Relaxed structures: Au2InAlS2Se2

Biaxial strain was applied to Au2InAlS2Se2 in the (010) plane. Positive strain is tensile. Indices refer to the conventional cell of the ordered crystal (C2). The atoms and the rest of the lattice relaxed, so that the only stress is the imposed one.

Au2InAlS2Se2 (C2), -1% biaxial strain in the (010) plane, relaxed in r2SCAN (doubtful: two programs disagree under PBEsol):
{"group": "C2", "cell": {"a": 8.08, "b": 11.869, "c": 5.629, "beta": 132.87}, "sites": [["Al", "2b", 0, 0.6932, 0.5], ["Au", "2a", 0, 0.0641, 0], ["Au", "2b", 0, 0.2932, 0.5], ["In", "2a", 0, 0.4435, 0], ["S", "4c", 0.2054, 0.5988, 0.9708], ["Se", "4c", 0.1889, 0.8408, 0.4573]]}

Au2InAlS2Se2 (C2), -1% biaxial strain in the (010) plane, relaxed in PBEsol (doubtful: two programs disagree under PBEsol):
{"group": "C2", "cell": {"a": 8.023, "b": 11.713, "c": 5.583, "beta": 133.93}, "sites": [["Al", "2b", 0, 0.3048, 0.5], ["Au", "2a", 0, 0.9416, 0], ["Au", "2b", 0, 0.7157, 0.5], ["In", "2a", 0, 0.5548, 0], ["S", "4c", 0.2173, 0.398, 0.4433], ["Se", "4c", 0.1829, 0.1569, 0.926]]}

Au2InAlS2Se2 (C2), -2% biaxial strain in the (010) plane, relaxed in r2SCAN (doubtful: two programs disagree under PBEsol):
{"group": "C2", "cell": {"a": 7.998, "b": 12.003, "c": 5.572, "beta": 132.87}, "sites": [["Al", "2b", 0, 0.6923, 0.5], ["Au", "2a", 0, 0.0656, 0], ["Au", "2b", 0, 0.2947, 0.5], ["In", "2a", 0, 0.4422, 0], ["S", "4c", 0.2049, 0.5987, 0.9746], ["Se", "4c", 0.1848, 0.8405, 0.4531]]}

Au2InAlS2Se2 (C2), -2% biaxial strain in the (010) plane, relaxed in PBEsol (doubtful: two programs disagree under PBEsol):
{"group": "C2", "cell": {"a": 7.942, "b": 11.858, "c": 5.526, "beta": 133.93}, "sites": [["Al", "2b", 0, 0.3064, 0.5], ["Au", "2a", 0, 0.939, 0], ["Au", "2b", 0, 0.7127, 0.5], ["In", "2a", 0, 0.5567, 0], ["S", "4c", 0.2163, 0.3986, 0.4374], ["Se", "4c", 0.1779, 0.1574, 0.9207]]}

Au2InAlS2Se2 (C2), -3% biaxial strain in the (010) plane, relaxed in r2SCAN (doubtful: two programs disagree under PBEsol):
{"group": "C2", "cell": {"a": 7.917, "b": 12.13, "c": 5.515, "beta": 132.87}, "sites": [["Al", "2b", 0, 0.6914, 0.5], ["Au", "2a", 0, 0.067, 0], ["Au", "2b", 0, 0.296, 0.5], ["In", "2a", 0, 0.4411, 0], ["S", "4c", 0.2043, 0.5985, 0.9785], ["Se", "4c", 0.1807, 0.8403, 0.4489]]}

Au2InAlS2Se2 (C2), -3% biaxial strain in the (010) plane, relaxed in PBEsol (doubtful: two programs disagree under PBEsol):
{"group": "C2", "cell": {"a": 7.861, "b": 11.997, "c": 5.47, "beta": 133.93}, "sites": [["Al", "2b", 0, 0.3079, 0.5], ["Au", "2a", 0, 0.9366, 0], ["Au", "2b", 0, 0.7102, 0.5], ["In", "2a", 0, 0.5584, 0], ["S", "4c", 0.2155, 0.399, 0.4315], ["Se", "4c", 0.173, 0.1578, 0.9155]]}

Au2InAlS2Se2 (C2), -3% biaxial strain in the (010) plane, other dimensions held, relaxed in r2SCAN (doubtful: two programs disagree under PBEsol):
{"group": "C2", "cell": {"a": 7.917, "b": 11.729, "c": 5.515, "beta": 132.87}, "sites": [["Al", "2b", 0, 0.692, 0.5], ["Au", "2a", 0, 0.0654, 0], ["Au", "2b", 0, 0.2917, 0.5], ["In", "2a", 0, 0.4394, 0], ["S", "4c", 0.2066, 0.5998, 0.9818], ["Se", "4c", 0.1794, 0.8426, 0.443]]}

Au2InAlS2Se2 (C2), -3% biaxial strain in the (010) plane, other dimensions held, relaxed in PBEsol (doubtful: two programs disagree under PBEsol):
{"group": "C2", "cell": {"a": 7.861, "b": 11.561, "c": 5.47, "beta": 133.93}, "sites": [["Al", "2b", 0, 0.3059, 0.5], ["Au", "2a", 0, 0.9386, 0], ["Au", "2b", 0, 0.7185, 0.5], ["In", "2a", 0, 0.5599, 0], ["S", "4c", 0.2176, 0.3971, 0.4333], ["Se", "4c", 0.1731, 0.1549, 0.9213]]}
